Relaxed structures: Mg3Zn2O5

In Mg3Zn2O5, every O atom was replaced by S or Se. Each began in the structure of Mg3Zn2O5, and the atoms and the lattice relaxed within its symmetry.

Mg3Zn2O5 (I4/mmm), relaxed in PBEsol (VASP):
{"group": "I4/mmm", "cell": {"a": 2.999, "c": 21.152}, "sites": [["Mg", "2a", 0, 0, 0], ["Mg", "4e", 0, 0, 0.1993], ["O", "2b", 0, 0, 0.5], ["O", "4e", 0, 0, 0.1001], ["O", "4e", 0, 0, 0.2989], ["Zn", "4e", 0, 0, 0.3995]]}

Mg3Zn2O5 (I4/mmm), relaxed in r2SCAN (our DFT code):
{"group": "I4/mmm", "cell": {"a": 2.995, "c": 21.136}, "sites": [["Mg", "2a", 0, 0, 0], ["Mg", "4e", 0, 0, 0.1995], ["O", "2b", 0, 0, 0.5], ["O", "4e", 0, 0, 0.1001], ["O", "4e", 0, 0, 0.299], ["Zn", "4e", 0, 0, 0.3996]]}

Mg3Zn2O5 (I4/mmm), relaxed in LDA (CP2K):
{"group": "I4/mmm", "cell": {"a": 2.981, "c": 21.079}, "sites": [["Mg", "2a", 0, 0, 0], ["Mg", "4e", 0, 0, 0.1994], ["O", "2b", 0, 0, 0.5], ["O", "4e", 0, 0, 0.1001], ["O", "4e", 0, 0, 0.299], ["Zn", "4e", 0, 0, 0.3996]]}

Mg3Zn2S5 (I4/mmm), relaxed in PBEsol (VASP):
{"group": "I4/mmm", "cell": {"a": 3.619, "c": 25.588}, "sites": [["Mg", "2a", 0, 0, 0], ["Mg", "4e", 0, 0, 0.1992], ["S", "2b", 0, 0, 0.5], ["S", "4e", 0, 0, 0.0996], ["S", "4e", 0, 0, 0.3016], ["Zn", "4e", 0, 0, 0.4007]]}

Mg3Zn2S5 (I4/mmm), relaxed in LDA (CP2K):
{"group": "I4/mmm", "cell": {"a": 3.601, "c": 25.486}, "sites": [["Mg", "2a", 0, 0, 0], ["Mg", "4e", 0, 0, 0.1988], ["S", "2b", 0, 0, 0.5], ["S", "4e", 0, 0, 0.0994], ["S", "4e", 0, 0, 0.3019], ["Zn", "4e", 0, 0, 0.4008]]}

Mg3Zn2Se5 (I4/mmm), unstable to distortion according to a learned potential, relaxed in LDA (CP2K):
{"group": "I4/mmm", "cell": {"a": 3.792, "c": 26.826}, "sites": [["Mg", "2a", 0, 0, 0], ["Mg", "4e", 0, 0, 0.1996], ["Se", "2b", 0, 0, 0.5], ["Se", "4e", 0, 0, 0.0996], ["Se", "4e", 0, 0, 0.3022], ["Zn", "4e", 0, 0, 0.4011]]}
